Relaxed structures: CdMnTe2

A uniaxial stress strained CdMnTe2 along [010]. Positive strain is tensile. Indices refer to the conventional cell of the ordered crystal (Cm). On the cubic axes of the simpler crystal in which Mn and Cd aren't told apart, [010] is of the type <110>. The atoms and the rest of the lattice relaxed, so that the only stress is the imposed one.

CdMnTe2 (Cm), -1.5% uniaxial strain along [010], spin-polarized, relaxed in PBEsol (GPAW):
{"group": "Cm", "cell": {"a": 7.728, "b": 4.433, "c": 7.769, "beta": 109.79}, "sites": [["Cd", "2a", 0.4984, 0, 0.4946], ["Mn", "2a", 0.0026, 0, 0.0042], ["Te", "2a", 0.3691, 0, 0.1118], ["Te", "2a", 0.3799, 0.5, 0.6394]]}

CdMnTe2 (Cm), -0.75% uniaxial strain along [010], spin-polarized, relaxed in PBEsol (GPAW):
{"group": "Cm", "cell": {"a": 7.701, "b": 4.467, "c": 7.743, "beta": 109.57}, "sites": [["Cd", "2a", 0.4981, 0, 0.495], ["Mn", "2a", 0.0019, 0, 0.0047], ["Te", "2a", 0.3694, 0, 0.1112], ["Te", "2a", 0.3806, 0.5, 0.639]]}

CdMnTe2 (Cm), +0.75% uniaxial strain along [010], spin-polarized, relaxed in PBEsol (GPAW):
{"group": "Cm", "cell": {"a": 7.647, "b": 4.534, "c": 7.688, "beta": 109.07}, "sites": [["Cd", "2a", 0.4975, 0, 0.4958], ["Mn", "2a", 0.0007, 0, 0.0058], ["Te", "2a", 0.37, 0, 0.1101], ["Te", "2a", 0.3818, 0.5, 0.6383]]}

CdMnTe2 (Cm), +1.5% uniaxial strain along [010], spin-polarized, relaxed in PBEsol (GPAW):
{"group": "Cm", "cell": {"a": 7.619, "b": 4.568, "c": 7.66, "beta": 108.8}, "sites": [["Cd", "2a", 0.4972, 0, 0.4962], ["Mn", "2a", 0.0001, 0, 0.0063], ["Te", "2a", 0.3703, 0, 0.1096], ["Te", "2a", 0.3824, 0.5, 0.6379]]}

CdMnTe2 (Cm), +1.5% uniaxial strain along [010], other dimensions held, spin-polarized, relaxed in PBEsol (GPAW):
{"group": "Cm", "cell": {"a": 7.674, "b": 4.568, "c": 7.716, "beta": 109.33}, "sites": [["Cd", "2a", 0.4969, 0, 0.4964], ["Mn", "2a", 0.0005, 0, 0.0058], ["Te", "2a", 0.3707, 0, 0.11], ["Te", "2a", 0.3819, 0.5, 0.6377]]}
